Relaxed structures: Sr3CuFe2O6

In Sr3CuFe2O6, every Cu atom was replaced by Mg, Co or Zn. Each began in the structure of Sr3CuFe2O6, and the atoms and the lattice relaxed within its symmetry.

Sr3CuFe2O6 (P4/mmm), spin-polarized, relaxed in PBEsol (Quantum ESPRESSO):
{"group": "P4/mmm", "cell": {"a": 3.874, "c": 10.294}, "sites": [["Cu", "1b", 0, 0, 0.5], ["Fe", "2g", 0, 0, 0.1575], ["O", "2e", 0, 0.5, 0.5], ["O", "4i", 0, 0.5, 0.1645], ["Sr", "1c", 0.5, 0.5, 0], ["Sr", "2h", 0.5, 0.5, 0.3391]]}

Sr3CuFe2O6 (P4/mmm), spin-polarized, relaxed in LDA (our DFT code):
{"group": "P4/mmm", "cell": {"a": 3.786, "c": 10.28}, "sites": [["Cu", "1b", 0, 0, 0.5], ["Fe", "2g", 0, 0, 0.1591], ["O", "2e", 0, 0.5, 0.5], ["O", "4i", 0, 0.5, 0.1653], ["Sr", "1c", 0.5, 0.5, 0], ["Sr", "2h", 0.5, 0.5, 0.3392]]}

Sr3CuFe2O6 (P4/mmm), spin-polarized, relaxed in r2SCAN+rVV10 (our DFT code):
{"group": "P4/mmm", "cell": {"a": 3.94, "c": 10.359}, "sites": [["Cu", "1b", 0, 0, 0.5], ["Fe", "2g", 0, 0, 0.1678], ["O", "2e", 0, 0.5, 0.5], ["O", "4i", 0, 0.5, 0.1662], ["Sr", "1c", 0.5, 0.5, 0], ["Sr", "2h", 0.5, 0.5, 0.3421]]}

Sr3MgFe2O6 (P4/mmm), spin-polarized, relaxed in LDA (our DFT code):
{"group": "P4/mmm", "cell": {"a": 3.838, "c": 10.184}, "sites": [["Fe", "2g", 0, 0, 0.1597], ["Mg", "1b", 0, 0, 0.5], ["O", "2e", 0, 0.5, 0.5], ["O", "4i", 0, 0.5, 0.165], ["Sr", "1c", 0.5, 0.5, 0], ["Sr", "2h", 0.5, 0.5, 0.3394]]}

Sr3MgFe2O6 (P4/mmm), spin-polarized, relaxed in r2SCAN+rVV10 (our DFT code):
{"group": "P4/mmm", "cell": {"a": 3.973, "c": 10.3}, "sites": [["Fe", "2g", 0, 0, 0.1665], ["Mg", "1b", 0, 0, 0.5], ["O", "2e", 0, 0.5, 0.5], ["O", "4i", 0, 0.5, 0.1661], ["Sr", "1c", 0.5, 0.5, 0], ["Sr", "2h", 0.5, 0.5, 0.3401]]}

Sr3CoFe2O6 (P4/mmm), spin-polarized, relaxed in PBEsol (Quantum ESPRESSO):
{"group": "P4/mmm", "cell": {"a": 3.826, "c": 10.414}, "sites": [["Co", "1b", 0, 0, 0.5], ["Fe", "2g", 0, 0, 0.1626], ["O", "2e", 0, 0.5, 0.5], ["O", "4i", 0, 0.5, 0.166], ["Sr", "1c", 0.5, 0.5, 0], ["Sr", "2h", 0.5, 0.5, 0.3354]]}

Sr3CoFe2O6 (P4/mmm), spin-polarized, relaxed in LDA (our DFT code):
{"group": "P4/mmm", "cell": {"a": 3.741, "c": 10.404}, "sites": [["Co", "1b", 0, 0, 0.5], ["Fe", "2g", 0, 0, 0.1641], ["O", "2e", 0, 0.5, 0.5], ["O", "4i", 0, 0.5, 0.1665], ["Sr", "1c", 0.5, 0.5, 0], ["Sr", "2h", 0.5, 0.5, 0.3358]]}

Sr3CoFe2O6 (P4/mmm), spin-polarized, relaxed in r2SCAN+rVV10 (our DFT code):
{"group": "P4/mmm", "cell": {"a": 3.92, "c": 10.383}, "sites": [["Co", "1b", 0, 0, 0.5], ["Fe", "2g", 0, 0, 0.169], ["O", "2e", 0, 0.5, 0.5], ["O", "4i", 0, 0.5, 0.1667], ["Sr", "1c", 0.5, 0.5, 0], ["Sr", "2h", 0.5, 0.5, 0.3393]]}

Sr3ZnFe2O6 (P4/mmm), spin-polarized, relaxed in PBEsol (Quantum ESPRESSO):
{"group": "P4/mmm", "cell": {"a": 3.914, "c": 10.256}, "sites": [["Fe", "2g", 0, 0, 0.1593], ["O", "2e", 0, 0.5, 0.5], ["O", "4i", 0, 0.5, 0.1651], ["Sr", "1c", 0.5, 0.5, 0], ["Sr", "2h", 0.5, 0.5, 0.3376], ["Zn", "1b", 0, 0, 0.5]]}

Sr3ZnFe2O6 (P4/mmm), spin-polarized, relaxed in LDA (our DFT code):
{"group": "P4/mmm", "cell": {"a": 3.826, "c": 10.212}, "sites": [["Fe", "2g", 0, 0, 0.161], ["O", "2e", 0, 0.5, 0.5], ["O", "4i", 0, 0.5, 0.1658], ["Sr", "1c", 0.5, 0.5, 0], ["Sr", "2h", 0.5, 0.5, 0.3367], ["Zn", "1b", 0, 0, 0.5]]}

Sr3ZnFe2O6 (P4/mmm), spin-polarized, relaxed in r2SCAN+rVV10 (our DFT code):
{"group": "P4/mmm", "cell": {"a": 3.969, "c": 10.294}, "sites": [["Fe", "2g", 0, 0, 0.1675], ["O", "2e", 0, 0.5, 0.5], ["O", "4i", 0, 0.5, 0.1667], ["Sr", "1c", 0.5, 0.5, 0], ["Sr", "2h", 0.5, 0.5, 0.3394], ["Zn", "1b", 0, 0, 0.5]]}
